Relaxed structures: Sc3In3Ga2N8

Biaxial strain was applied to Sc3In3Ga2N8 in the (010) plane. Positive strain is tensile. Indices refer to the conventional cell of the ordered crystal (P2/m). The atoms and the rest of the lattice relaxed, so that the only stress is the imposed one.

Sc3In3Ga2N8 (P2/m), relaxed in r2SCAN+D3(BJ)+SOC:
{"group": "P2/m", "cell": {"a": 5.458, "b": 6.353, "c": 5.523, "beta": 109.83}, "sites": [["Ga", "1a", 0, 0, 0], ["Ga", "1b", 0, 0.5, 0], ["In", "1g", 0.5, 0, 0.5], ["In", "2k", 0, 0.2512, 0.5], ["N", "2m", 0.2488, 0, 0.7625], ["N", "2n", 0.2597, 0.5, 0.7576], ["N", "4o", 0.2392, 0.2535, 0.2343], ["Sc", "1h", 0.5, 0.5, 0.5], ["Sc", "2j", 0.5, 0.2503, 0]]}

Sc3In3Ga2N8 (P2/m), -2.4% biaxial strain in the (010) plane, relaxed in r2SCAN:
{"group": "P2/m", "cell": {"a": 5.35, "b": 6.474, "c": 5.411, "beta": 109.87}, "sites": [["Ga", "1a", 0, 0, 0], ["Ga", "1b", 0, 0.5, 0], ["In", "1g", 0.5, 0, 0.5], ["In", "2k", 0, 0.2516, 0.5], ["N", "2m", 0.2456, 0, 0.7654], ["N", "2n", 0.2558, 0.5, 0.7612], ["N", "4o", 0.2428, 0.2541, 0.2373], ["Sc", "1h", 0.5, 0.5, 0.5], ["Sc", "2j", 0.5, 0.2503, 0]]}

Sc3In3Ga2N8 (P2/m), -2.4% biaxial strain in the (010) plane, relaxed in PBEsol:
{"group": "P2/m", "cell": {"a": 5.329, "b": 6.463, "c": 5.397, "beta": 109.9}, "sites": [["Ga", "1a", 0, 0, 0], ["Ga", "1b", 0, 0.5, 0], ["In", "1g", 0.5, 0, 0.5], ["In", "2k", 0, 0.2518, 0.5], ["N", "2m", 0.2464, 0, 0.7663], ["N", "2n", 0.258, 0.5, 0.7618], ["N", "4o", 0.2432, 0.2547, 0.2369], ["Sc", "1h", 0.5, 0.5, 0.5], ["Sc", "2j", 0.5, 0.2504, 0]]}

Sc3In3Ga2N8 (P2/m), -2.4% biaxial strain in the (010) plane, relaxed in r2SCAN+D3(BJ)+SOC:
{"group": "P2/m", "cell": {"a": 5.327, "b": 6.452, "c": 5.391, "beta": 109.83}, "sites": [["Ga", "1a", 0, 0, 0], ["Ga", "1b", 0, 0.5, 0], ["In", "1g", 0.5, 0, 0.5], ["In", "2k", 0, 0.2516, 0.5], ["N", "2m", 0.2455, 0, 0.7655], ["N", "2n", 0.2557, 0.5, 0.7614], ["N", "4o", 0.2427, 0.2541, 0.2373], ["Sc", "1h", 0.5, 0.5, 0.5], ["Sc", "2j", 0.5, 0.2502, 0]]}

Sc3In3Ga2N8 (P2/m), -1.2% biaxial strain in the (010) plane, relaxed in r2SCAN:
{"group": "P2/m", "cell": {"a": 5.415, "b": 6.422, "c": 5.478, "beta": 109.87}, "sites": [["Ga", "1a", 0, 0, 0], ["Ga", "1b", 0, 0.5, 0], ["In", "1g", 0.5, 0, 0.5], ["In", "2k", 0, 0.2514, 0.5], ["N", "2m", 0.2472, 0, 0.764], ["N", "2n", 0.2578, 0.5, 0.7593], ["N", "4o", 0.241, 0.2538, 0.2358], ["Sc", "1h", 0.5, 0.5, 0.5], ["Sc", "2j", 0.5, 0.2503, 0]]}

Sc3In3Ga2N8 (P2/m), -1.2% biaxial strain in the (010) plane, relaxed in PBEsol:
{"group": "P2/m", "cell": {"a": 5.394, "b": 6.408, "c": 5.463, "beta": 109.9}, "sites": [["Ga", "1a", 0, 0, 0], ["Ga", "1b", 0, 0.5, 0], ["In", "1g", 0.5, 0, 0.5], ["In", "2k", 0, 0.2516, 0.5], ["N", "2m", 0.2479, 0, 0.765], ["N", "2n", 0.2599, 0.5, 0.76], ["N", "4o", 0.2415, 0.2544, 0.2355], ["Sc", "1h", 0.5, 0.5, 0.5], ["Sc", "2j", 0.5, 0.2504, 0]]}

Sc3In3Ga2N8 (P2/m), -1.2% biaxial strain in the (010) plane, relaxed in r2SCAN+D3(BJ)+SOC:
{"group": "P2/m", "cell": {"a": 5.393, "b": 6.4, "c": 5.457, "beta": 109.83}, "sites": [["Ga", "1a", 0, 0, 0], ["Ga", "1b", 0, 0.5, 0], ["In", "1g", 0.5, 0, 0.5], ["In", "2k", 0, 0.2514, 0.5], ["N", "2m", 0.247, 0, 0.7642], ["N", "2n", 0.2575, 0.5, 0.7596], ["N", "4o", 0.2411, 0.2538, 0.2359], ["Sc", "1h", 0.5, 0.5, 0.5], ["Sc", "2j", 0.5, 0.2503, 0]]}

Sc3In3Ga2N8 (P2/m), +1.2% biaxial strain in the (010) plane, relaxed in r2SCAN:
{"group": "P2/m", "cell": {"a": 5.547, "b": 6.332, "c": 5.611, "beta": 109.87}, "sites": [["Ga", "1a", 0, 0, 0], ["Ga", "1b", 0, 0.5, 0], ["In", "1g", 0.5, 0, 0.5], ["In", "2k", 0, 0.251, 0.5], ["N", "2m", 0.2517, 0, 0.7599], ["N", "2n", 0.263, 0.5, 0.7547], ["N", "4o", 0.2367, 0.2532, 0.2321], ["Sc", "1h", 0.5, 0.5, 0.5], ["Sc", "2j", 0.5, 0.2504, 0]]}

Sc3In3Ga2N8 (P2/m), +1.2% biaxial strain in the (010) plane, relaxed in PBEsol:
{"group": "P2/m", "cell": {"a": 5.525, "b": 6.314, "c": 5.596, "beta": 109.9}, "sites": [["Ga", "1a", 0, 0, 0], ["Ga", "1b", 0, 0.5, 0], ["In", "1g", 0.5, 0, 0.5], ["In", "2k", 0, 0.2512, 0.5], ["N", "2m", 0.2522, 0, 0.7613], ["N", "2n", 0.2651, 0.5, 0.7556], ["N", "4o", 0.2372, 0.2537, 0.2319], ["Sc", "1h", 0.5, 0.5, 0.5], ["Sc", "2j", 0.5, 0.2505, 0]]}

Sc3In3Ga2N8 (P2/m), +1.2% biaxial strain in the (010) plane, relaxed in r2SCAN+D3(BJ)+SOC:
{"group": "P2/m", "cell": {"a": 5.524, "b": 6.31, "c": 5.589, "beta": 109.83}, "sites": [["Ga", "1a", 0, 0, 0], ["Ga", "1b", 0, 0.5, 0], ["In", "1g", 0.5, 0, 0.5], ["In", "2k", 0, 0.2511, 0.5], ["N", "2m", 0.2511, 0, 0.7605], ["N", "2n", 0.2623, 0.5, 0.7553], ["N", "4o", 0.237, 0.2532, 0.2324], ["Sc", "1h", 0.5, 0.5, 0.5], ["Sc", "2j", 0.5, 0.2504, 0]]}

Sc3In3Ga2N8 (P2/m), +2.4% biaxial strain in the (010) plane, relaxed in r2SCAN:
{"group": "P2/m", "cell": {"a": 5.613, "b": 6.293, "c": 5.678, "beta": 109.87}, "sites": [["Ga", "1a", 0, 0, 0], ["Ga", "1b", 0, 0.5, 0], ["In", "1g", 0.5, 0, 0.5], ["In", "2k", 0, 0.2509, 0.5], ["N", "2m", 0.2547, 0, 0.7571], ["N", "2n", 0.2662, 0.5, 0.7519], ["N", "4o", 0.2339, 0.2528, 0.2297], ["Sc", "1h", 0.5, 0.5, 0.5], ["Sc", "2j", 0.5, 0.2505, 0]]}

Sc3In3Ga2N8 (P2/m), +2.4% biaxial strain in the (010) plane, relaxed in PBEsol:
{"group": "P2/m", "cell": {"a": 5.591, "b": 6.275, "c": 5.663, "beta": 109.9}, "sites": [["Ga", "1a", 0, 0, 0], ["Ga", "1b", 0, 0.5, 0], ["In", "1g", 0.5, 0, 0.5], ["In", "2k", 0, 0.2511, 0.5], ["N", "2m", 0.255, 0, 0.7588], ["N", "2n", 0.2683, 0.5, 0.7529], ["N", "4o", 0.2346, 0.2533, 0.2297], ["Sc", "1h", 0.5, 0.5, 0.5], ["Sc", "2j", 0.5, 0.2507, 0]]}

Sc3In3Ga2N8 (P2/m), +2.4% biaxial strain in the (010) plane, relaxed in r2SCAN+D3(BJ)+SOC:
{"group": "P2/m", "cell": {"a": 5.589, "b": 6.272, "c": 5.656, "beta": 109.83}, "sites": [["Ga", "1a", 0, 0, 0], ["Ga", "1b", 0, 0.5, 0], ["In", "1g", 0.5, 0, 0.5], ["In", "2k", 0, 0.251, 0.5], ["N", "2m", 0.2539, 0, 0.7579], ["N", "2n", 0.2654, 0.5, 0.7526], ["N", "4o", 0.2345, 0.2529, 0.2302], ["Sc", "1h", 0.5, 0.5, 0.5], ["Sc", "2j", 0.5, 0.2504, 0]]}

Sc3In3Ga2N8 (P2/m), +2.4% biaxial strain in the (010) plane, other dimensions held, relaxed in r2SCAN:
{"group": "P2/m", "cell": {"a": 5.613, "b": 6.374, "c": 5.678, "beta": 109.87}, "sites": [["Ga", "1a", 0, 0, 0], ["Ga", "1b", 0, 0.5, 0], ["In", "1g", 0.5, 0, 0.5], ["In", "2k", 0, 0.2509, 0.5], ["N", "2m", 0.2539, 0, 0.7579], ["N", "2n", 0.2653, 0.5, 0.7528], ["N", "4o", 0.2351, 0.2531, 0.2307], ["Sc", "1h", 0.5, 0.5, 0.5], ["Sc", "2j", 0.5, 0.2506, 0]]}

Sc3In3Ga2N8 (P2/m), +2.4% biaxial strain in the (010) plane, other dimensions held, relaxed in PBEsol:
{"group": "P2/m", "cell": {"a": 5.591, "b": 6.358, "c": 5.663, "beta": 109.9}, "sites": [["Ga", "1a", 0, 0, 0], ["Ga", "1b", 0, 0.5, 0], ["In", "1g", 0.5, 0, 0.5], ["In", "2k", 0, 0.2511, 0.5], ["N", "2m", 0.2543, 0, 0.7595], ["N", "2n", 0.2674, 0.5, 0.7538], ["N", "4o", 0.2357, 0.2536, 0.2307], ["Sc", "1h", 0.5, 0.5, 0.5], ["Sc", "2j", 0.5, 0.2508, 0]]}

Sc3In3Ga2N8 (P2/m), +2.4% biaxial strain in the (010) plane, other dimensions held, relaxed in r2SCAN+D3(BJ)+SOC:
{"group": "P2/m", "cell": {"a": 5.589, "b": 6.353, "c": 5.656, "beta": 109.83}, "sites": [["Ga", "1a", 0, 0, 0], ["Ga", "1b", 0, 0.5, 0], ["In", "1g", 0.5, 0, 0.5], ["In", "2k", 0, 0.2509, 0.5], ["N", "2m", 0.2531, 0, 0.7587], ["N", "2n", 0.2644, 0.5, 0.7535], ["N", "4o", 0.2356, 0.2531, 0.2312], ["Sc", "1h", 0.5, 0.5, 0.5], ["Sc", "2j", 0.5, 0.2505, 0]]}
